Relaxed structures: BaSrSn2Se4

In BaSrSn2Se4, every Se atom was replaced by S or Te. Each began in the structure of BaSrSn2Se4, and the atoms and the lattice relaxed within its symmetry.

BaSrSn2Se4 (P2/m), relaxed in rev-vdW-DF2 (VASP):
{"group": "P2/m", "cell": {"a": 7.655, "b": 4.416, "c": 7.668, "beta": 109.39}, "sites": [["Ba", "1a", 0, 0, 0], ["Se", "2m", 0.2539, 0, 0.7413], ["Se", "2n", 0.2614, 0.5, 0.263], ["Sn", "1f", 0, 0.5, 0.5], ["Sn", "1g", 0.5, 0, 0.5], ["Sr", "1e", 0.5, 0.5, 0]]}

BaSrSn2Se4 (P2/m), relaxed in OFR2 (VASP):
{"group": "P2/m", "cell": {"a": 7.592, "b": 4.379, "c": 7.605, "beta": 109.38}, "sites": [["Ba", "1a", 0, 0, 0], ["Se", "2m", 0.2532, 0, 0.7399], ["Se", "2n", 0.2616, 0.5, 0.2641], ["Sn", "1f", 0, 0.5, 0.5], ["Sn", "1g", 0.5, 0, 0.5], ["Sr", "1e", 0.5, 0.5, 0]]}

BaSrSn2Se4 (P2/m), relaxed in WC (SIESTA):
{"group": "P2/m", "cell": {"a": 7.624, "b": 4.4, "c": 7.629, "beta": 109.42}, "sites": [["Ba", "1a", 0, 0, 0], ["Se", "2m", 0.2542, 0, 0.7414], ["Se", "2n", 0.2616, 0.5, 0.2628], ["Sn", "1f", 0, 0.5, 0.5], ["Sn", "1g", 0.5, 0, 0.5], ["Sr", "1e", 0.5, 0.5, 0]]}

BaSrSn2S4 (P2/m), unstable to distortion according to a learned potential, relaxed in PBEsol (our DFT code):
{"group": "P2/m", "cell": {"a": 7.329, "b": 4.226, "c": 7.33, "beta": 109.4}, "sites": [["Ba", "1a", 0, 0, 0], ["S", "2m", 0.2545, 0, 0.7423], ["S", "2n", 0.2615, 0.5, 0.2622], ["Sn", "1f", 0, 0.5, 0.5], ["Sn", "1g", 0.5, 0, 0.5], ["Sr", "1e", 0.5, 0.5, 0]]}

BaSrSn2S4 (P2/m), unstable to distortion according to a learned potential, relaxed in OFR2 (VASP):
{"group": "P2/m", "cell": {"a": 7.331, "b": 4.238, "c": 7.35, "beta": 109.46}, "sites": [["Ba", "1a", 0, 0, 0], ["S", "2m", 0.2576, 0, 0.7455], ["S", "2n", 0.2622, 0.5, 0.2614], ["Sn", "1e", 0.5, 0.5, 0], ["Sn", "1g", 0.5, 0, 0.5], ["Sr", "1f", 0, 0.5, 0.5]]}

BaSrSn2S4 (P2/m), unstable to distortion according to a learned potential, relaxed in WC (SIESTA):
{"group": "P2/m", "cell": {"a": 7.352, "b": 4.25, "c": 7.367, "beta": 109.46}, "sites": [["Ba", "1a", 0, 0, 0], ["S", "2m", 0.2571, 0, 0.7451], ["S", "2n", 0.2616, 0.5, 0.2615], ["Sn", "1e", 0.5, 0.5, 0], ["Sn", "1g", 0.5, 0, 0.5], ["Sr", "1f", 0, 0.5, 0.5]]}

BaSrSn2Te4 (P2/m), relaxed in PBEsol (our DFT code):
{"group": "P2/m", "cell": {"a": 7.999, "b": 4.615, "c": 8.101, "beta": 109.17}, "sites": [["Ba", "1a", 0, 0, 0], ["Sn", "1f", 0, 0.5, 0.5], ["Sn", "1g", 0.5, 0, 0.5], ["Sr", "1e", 0.5, 0.5, 0], ["Te", "2m", 0.2511, 0, 0.7343], ["Te", "2n", 0.263, 0.5, 0.2693]]}

BaSrSn2Te4 (P2/m), relaxed in rev-vdW-DF2 (VASP):
{"group": "P2/m", "cell": {"a": 8.09, "b": 4.668, "c": 8.162, "beta": 109.25}, "sites": [["Ba", "1a", 0, 0, 0], ["Sn", "1f", 0, 0.5, 0.5], ["Sn", "1g", 0.5, 0, 0.5], ["Sr", "1e", 0.5, 0.5, 0], ["Te", "2m", 0.2519, 0, 0.7362], ["Te", "2n", 0.2625, 0.5, 0.2676]]}

BaSrSn2Te4 (P2/m), relaxed in OFR2 (VASP):
{"group": "P2/m", "cell": {"a": 8.018, "b": 4.627, "c": 8.104, "beta": 109.22}, "sites": [["Ba", "1a", 0, 0, 0], ["Sn", "1f", 0, 0.5, 0.5], ["Sn", "1g", 0.5, 0, 0.5], ["Sr", "1e", 0.5, 0.5, 0], ["Te", "2m", 0.251, 0, 0.7343], ["Te", "2n", 0.2629, 0.5, 0.2693]]}

BaSrSn2Te4 (P2/m), relaxed in WC (SIESTA):
{"group": "P2/m", "cell": {"a": 8.039, "b": 4.639, "c": 8.104, "beta": 109.27}, "sites": [["Ba", "1a", 0, 0, 0], ["Sn", "1f", 0, 0.5, 0.5], ["Sn", "1g", 0.5, 0, 0.5], ["Sr", "1e", 0.5, 0.5, 0], ["Te", "2m", 0.2518, 0, 0.7357], ["Te", "2n", 0.2628, 0.5, 0.2679]]}

BaSrSn2S4 (P2/m), held on the lattice of BaSrSn2Se4, relaxed in r2SCAN (our DFT code):
{"group": "P2/m", "cell": {"a": 7.687, "b": 4.434, "c": 7.688, "beta": 109.41}, "sites": [["Ba", "1a", 0, 0, 0], ["S", "2m", 0.2571, 0, 0.7456], ["S", "2n", 0.2615, 0.5, 0.261], ["Sn", "1e", 0.5, 0.5, 0], ["Sn", "1g", 0.5, 0, 0.5], ["Sr", "1f", 0, 0.5, 0.5]]}

BaSrSn2S4 (P2/m), held on the lattice of BaSrSn2Se4, relaxed in PBEsol (our DFT code):
{"group": "P2/m", "cell": {"a": 7.576, "b": 4.371, "c": 7.61, "beta": 109.33}, "sites": [["Ba", "1a", 0, 0, 0], ["S", "2m", 0.2539, 0, 0.7427], ["S", "2n", 0.2604, 0.5, 0.2614], ["Sn", "1f", 0, 0.5, 0.5], ["Sn", "1g", 0.5, 0, 0.5], ["Sr", "1e", 0.5, 0.5, 0]]}

BaSrSn2S4 (P2/m), held on the lattice of BaSrSn2Se4, relaxed in OFR2 (VASP):
{"group": "P2/m", "cell": {"a": 7.592, "b": 4.379, "c": 7.605, "beta": 109.38}, "sites": [["Ba", "1a", 0, 0, 0], ["S", "2m", 0.254, 0, 0.7429], ["S", "2n", 0.2605, 0.5, 0.2612], ["Sn", "1f", 0, 0.5, 0.5], ["Sn", "1g", 0.5, 0, 0.5], ["Sr", "1e", 0.5, 0.5, 0]]}

BaSrSn2S4 (P2/m), held on the lattice of BaSrSn2Se4, relaxed in WC (SIESTA):
{"group": "P2/m", "cell": {"a": 7.623, "b": 4.4, "c": 7.629, "beta": 109.42}, "sites": [["Ba", "1a", 0, 0, 0], ["S", "2m", 0.2541, 0, 0.743], ["S", "2n", 0.2605, 0.5, 0.261], ["Sn", "1f", 0, 0.5, 0.5], ["Sn", "1g", 0.5, 0, 0.5], ["Sr", "1e", 0.5, 0.5, 0]]}
